Computed properties of TaNbW2 (C2/m)

TaNbW2 was modelled from TaNbW2 (P2/m; itself made from TaMo by substitution) by rearranging the Nb and W atoms into a pattern of space group C2/m.

PBE: plane-wave DFT (Quantum ESPRESSO), gave the structure
PET-MAD-S 1.6: machine-learned potential, relaxed for itself

Computing times, on virtual CPUs of a shared server
Method | k-points | One run
PBE (Quantum ESPRESSO) | 8×8×7 | 2.9 min on 16 CPUs
SCAN (VASP) | 8×8×7 | not given
PET-MAD-S 1.6 | n/a | under 1 s on 1 CPU
One run is the wall time to compute the 8-atom cell from scratch, at fixed geometry with those k-points, plus any analysis of its bands, orbitals and charges, which differs between methods.

The density of states is a broadened average over interpolated bands, and can be 20% or more from the value at the Fermi level itself. The k-mesh alone can make changes of about 3% in the density of states, so its trend here is hardly resolved.

Monoclinic, C2/m (No. 12), with a = 5.623 Å, b = 9.172 Å, c = 5.592 Å, β = 109.4°
W 4g (0, 0.246, 0), 4i (0.247, 0, 0.247)
Ta 4h (0, 0.253, 1/2)
Nb 4i (0.747, 0, 0.248)

At 0 K, PET-MAD-S 1.6 finds no imaginary vibration in a supercell of 64 atoms.

Method | Formation energy (eV/atom) | Volume per atom (Å³) | Bulk modulus (GPa) | Density of states within 0.4 eV of E_F (states/eV per atom)
PBE | −0.058 | 17.00 | n/a | 0.70
PET-MAD-S 1.6 | −0.051 | 16.93 | 180 | n/a

It has no band gap in PBE, and the states at the Fermi level are mainly W d, Ta d and Nb d.